Relaxed structures: Ga6N3P2As

Biaxial strain was applied to Ga6N3P2As in the (0001) plane. Positive strain is tensile. Indices refer to the conventional cell of the ordered crystal (P3m1). The atoms and the rest of the lattice relaxed, so that the only stress is the imposed one.

Ga6N3P2As (P3m1), -2.4% biaxial strain in the (0001) plane, relaxed in r2SCAN (VASP):
{"group": "P3m1", "cell": {"a": 3.458, "c": 17.807}, "sites": [["As", "1b", "1/3", "2/3", 0.7798], ["Ga", "1b", "1/3", "2/3", 0.3605], ["Ga", "1b", "1/3", "2/3", 0.6418], ["Ga", "1b", "1/3", "2/3", 0.9867], ["Ga", "1c", "2/3", "1/3", 0.1741], ["Ga", "1c", "2/3", "1/3", 0.5015], ["Ga", "1c", "2/3", "1/3", 0.8454], ["N", "1b", "1/3", "2/3", 0.471], ["N", "1c", "2/3", "1/3", 0.6116], ["N", "1c", "2/3", "1/3", 0.9546], ["P", "1b", "1/3", "2/3", 0.1185], ["P", "1c", "2/3", "1/3", 0.3044]]}

Ga6N3P2As (P3m1), -2.4% biaxial strain in the (0001) plane, relaxed in PBEsol (VASP):
{"group": "P3m1", "cell": {"a": 3.446, "c": 17.845}, "sites": [["As", "1b", "1/3", "2/3", 0.7791], ["Ga", "1b", "1/3", "2/3", 0.3615], ["Ga", "1b", "1/3", "2/3", 0.6409], ["Ga", "1b", "1/3", "2/3", 0.9863], ["Ga", "1c", "2/3", "1/3", 0.1747], ["Ga", "1c", "2/3", "1/3", 0.5013], ["Ga", "1c", "2/3", "1/3", 0.8463], ["N", "1b", "1/3", "2/3", 0.4712], ["N", "1c", "2/3", "1/3", 0.6113], ["N", "1c", "2/3", "1/3", 0.9549], ["P", "1b", "1/3", "2/3", 0.1181], ["P", "1c", "2/3", "1/3", 0.3044]]}

Ga6N3P2As (P3m1), -1.2% biaxial strain in the (0001) plane, relaxed in r2SCAN (VASP):
{"group": "P3m1", "cell": {"a": 3.501, "c": 17.708}, "sites": [["As", "1b", "1/3", "2/3", 0.7803], ["Ga", "1b", "1/3", "2/3", 0.3601], ["Ga", "1b", "1/3", "2/3", 0.6415], ["Ga", "1b", "1/3", "2/3", 0.9863], ["Ga", "1c", "2/3", "1/3", 0.1736], ["Ga", "1c", "2/3", "1/3", 0.5013], ["Ga", "1c", "2/3", "1/3", 0.8449], ["N", "1b", "1/3", "2/3", 0.4713], ["N", "1c", "2/3", "1/3", 0.6118], ["N", "1c", "2/3", "1/3", 0.9547], ["P", "1b", "1/3", "2/3", 0.1191], ["P", "1c", "2/3", "1/3", 0.305]]}

Ga6N3P2As (P3m1), -1.2% biaxial strain in the (0001) plane, relaxed in PBEsol (VASP):
{"group": "P3m1", "cell": {"a": 3.488, "c": 17.728}, "sites": [["As", "1b", "1/3", "2/3", 0.7797], ["Ga", "1b", "1/3", "2/3", 0.3609], ["Ga", "1b", "1/3", "2/3", 0.6407], ["Ga", "1b", "1/3", "2/3", 0.986], ["Ga", "1c", "2/3", "1/3", 0.1741], ["Ga", "1c", "2/3", "1/3", 0.5011], ["Ga", "1c", "2/3", "1/3", 0.8457], ["N", "1b", "1/3", "2/3", 0.4715], ["N", "1c", "2/3", "1/3", 0.6116], ["N", "1c", "2/3", "1/3", 0.955], ["P", "1b", "1/3", "2/3", 0.1188], ["P", "1c", "2/3", "1/3", 0.3049]]}

Ga6N3P2As (P3m1), +1.2% biaxial strain in the (0001) plane, relaxed in r2SCAN (VASP):
{"group": "P3m1", "cell": {"a": 3.586, "c": 17.512}, "sites": [["As", "1b", "1/3", "2/3", 0.7813], ["Ga", "1b", "1/3", "2/3", 0.3594], ["Ga", "1b", "1/3", "2/3", 0.6409], ["Ga", "1b", "1/3", "2/3", 0.9856], ["Ga", "1c", "2/3", "1/3", 0.1724], ["Ga", "1c", "2/3", "1/3", 0.5011], ["Ga", "1c", "2/3", "1/3", 0.8436], ["N", "1b", "1/3", "2/3", 0.472], ["N", "1c", "2/3", "1/3", 0.6123], ["N", "1c", "2/3", "1/3", 0.9548], ["P", "1b", "1/3", "2/3", 0.1203], ["P", "1c", "2/3", "1/3", 0.3062]]}

Ga6N3P2As (P3m1), +1.2% biaxial strain in the (0001) plane, relaxed in PBEsol (VASP):
{"group": "P3m1", "cell": {"a": 3.573, "c": 17.508}, "sites": [["As", "1b", "1/3", "2/3", 0.7807], ["Ga", "1b", "1/3", "2/3", 0.3599], ["Ga", "1b", "1/3", "2/3", 0.64], ["Ga", "1b", "1/3", "2/3", 0.9856], ["Ga", "1c", "2/3", "1/3", 0.1729], ["Ga", "1c", "2/3", "1/3", 0.5007], ["Ga", "1c", "2/3", "1/3", 0.8445], ["N", "1b", "1/3", "2/3", 0.4722], ["N", "1c", "2/3", "1/3", 0.612], ["N", "1c", "2/3", "1/3", 0.9553], ["P", "1b", "1/3", "2/3", 0.1202], ["P", "1c", "2/3", "1/3", 0.3061]]}

Ga6N3P2As (P3m1), +2.4% biaxial strain in the (0001) plane, relaxed in r2SCAN (VASP):
{"group": "P3m1", "cell": {"a": 3.628, "c": 17.41}, "sites": [["As", "1b", "1/3", "2/3", 0.7817], ["Ga", "1b", "1/3", "2/3", 0.3592], ["Ga", "1b", "1/3", "2/3", 0.6406], ["Ga", "1b", "1/3", "2/3", 0.9852], ["Ga", "1c", "2/3", "1/3", 0.172], ["Ga", "1c", "2/3", "1/3", 0.5011], ["Ga", "1c", "2/3", "1/3", 0.8427], ["N", "1b", "1/3", "2/3", 0.4725], ["N", "1c", "2/3", "1/3", 0.6126], ["N", "1c", "2/3", "1/3", 0.9547], ["P", "1b", "1/3", "2/3", 0.1209], ["P", "1c", "2/3", "1/3", 0.3068]]}

Ga6N3P2As (P3m1), +2.4% biaxial strain in the (0001) plane, relaxed in PBEsol (VASP):
{"group": "P3m1", "cell": {"a": 3.615, "c": 17.402}, "sites": [["As", "1b", "1/3", "2/3", 0.7811], ["Ga", "1b", "1/3", "2/3", 0.3595], ["Ga", "1b", "1/3", "2/3", 0.6395], ["Ga", "1b", "1/3", "2/3", 0.9853], ["Ga", "1c", "2/3", "1/3", 0.1723], ["Ga", "1c", "2/3", "1/3", 0.5006], ["Ga", "1c", "2/3", "1/3", 0.8439], ["N", "1b", "1/3", "2/3", 0.4726], ["N", "1c", "2/3", "1/3", 0.6122], ["N", "1c", "2/3", "1/3", 0.9554], ["P", "1b", "1/3", "2/3", 0.1209], ["P", "1c", "2/3", "1/3", 0.3068]]}

Ga6N3P2As (P3m1), +2.4% biaxial strain in the (0001) plane, other dimensions held, relaxed in r2SCAN (VASP):
{"group": "P3m1", "cell": {"a": 3.628, "c": 17.611}, "sites": [["As", "1b", "1/3", "2/3", 0.7818], ["Ga", "1b", "1/3", "2/3", 0.3592], ["Ga", "1b", "1/3", "2/3", 0.6407], ["Ga", "1b", "1/3", "2/3", 0.9858], ["Ga", "1c", "2/3", "1/3", 0.1724], ["Ga", "1c", "2/3", "1/3", 0.5011], ["Ga", "1c", "2/3", "1/3", 0.8434], ["N", "1b", "1/3", "2/3", 0.4717], ["N", "1c", "2/3", "1/3", 0.6119], ["N", "1c", "2/3", "1/3", 0.9545], ["P", "1b", "1/3", "2/3", 0.1209], ["P", "1c", "2/3", "1/3", 0.3066]]}

Ga6N3P2As (P3m1), +2.4% biaxial strain in the (0001) plane, other dimensions held, relaxed in PBEsol (VASP):
{"group": "P3m1", "cell": {"a": 3.615, "c": 17.615}, "sites": [["As", "1b", "1/3", "2/3", 0.7813], ["Ga", "1b", "1/3", "2/3", 0.3596], ["Ga", "1b", "1/3", "2/3", 0.6399], ["Ga", "1b", "1/3", "2/3", 0.9857], ["Ga", "1c", "2/3", "1/3", 0.1727], ["Ga", "1c", "2/3", "1/3", 0.5007], ["Ga", "1c", "2/3", "1/3", 0.8444], ["N", "1b", "1/3", "2/3", 0.4718], ["N", "1c", "2/3", "1/3", 0.6116], ["N", "1c", "2/3", "1/3", 0.955], ["P", "1b", "1/3", "2/3", 0.1208], ["P", "1c", "2/3", "1/3", 0.3065]]}
